Relaxed structures: InSn

Films of InSn with (010) faces were cut to different thicknesses. Each has the bulk's composition, and bare surfaces. Indices refer to the conventional cell of the ordered crystal (C2/m). On the cubic axes of the simpler crystal in which In and Sn aren't told apart, (010) is of the type {110}. The in-plane lattice was held at the bulk's, and all atoms relaxed.

InSn (C2/m), relaxed in PBEsol (GPAW):
{"group": "C2/m", "cell": {"a": 5.786, "b": 3.313, "c": 5.762, "beta": 110.61}, "sites": [["In", "2d", 0, 0.5, 0.5], ["Sn", "2a", 0, 0, 0]]}

The (010) surface of InSn (C2/m), 5.1 Å film, relaxed in PBEsol (GPAW):
6
Lattice="5.7613 -0.0075 0 -2.0306 5.4184 0 0 0 16.3835" pbc="T T F"
In 2.881 -0.004 6.572
Sn -1.015 2.709 6.677
Sn 0 0 8.192
In 1.865 2.705 8.192
Sn -1.015 2.709 9.707
In 2.881 -0.004 9.811

The (010) surface of InSn (C2/m), 6.8 Å film, relaxed in PBEsol (GPAW):
8
Lattice="5.7613 -0.0075 0 -2.0306 5.4184 0 0 0 18.0752" pbc="T T F"
In 2.881 -0.004 6.707
Sn -1.015 2.709 6.875
Sn 0 0 8.142
In 1.865 2.705 8.09
Sn -1.015 2.709 9.933
In 2.881 -0.004 9.985
Sn 0 0 11.2
In 1.865 2.705 11.369

The (010) surface of InSn (C2/m), 8.5 Å film, relaxed in PBEsol (GPAW):
10
Lattice="5.7613 -0.0075 0 -2.0306 5.4184 0 0 0 19.767" pbc="T T F"
In 2.881 -0.004 6.644
Sn -1.015 2.709 6.732
Sn 0 0 8.228
In 1.865 2.705 8.21
In 2.881 -0.004 9.883
Sn -1.015 2.709 9.883
Sn 0 0 11.539
In 1.865 2.705 11.557
Sn -1.015 2.709 13.035
In 2.881 -0.004 13.123

The (010) surface of InSn (C2/m), 10.2 Å film, relaxed in PBEsol (GPAW):
12
Lattice="5.7613 -0.0075 0 -2.0306 5.4184 0 0 0 21.4587" pbc="T T F"
In 2.881 -0.004 6.749
Sn -1.015 2.709 6.87
Sn 0 0 8.095
In 1.865 2.705 8.133
In 2.881 -0.004 9.973
Sn -1.015 2.709 10.028
Sn 0 0 11.43
In 1.865 2.705 11.486
In 2.881 -0.004 13.325
Sn -1.015 2.709 13.364
Sn 0 0 14.588
In 1.865 2.705 14.709
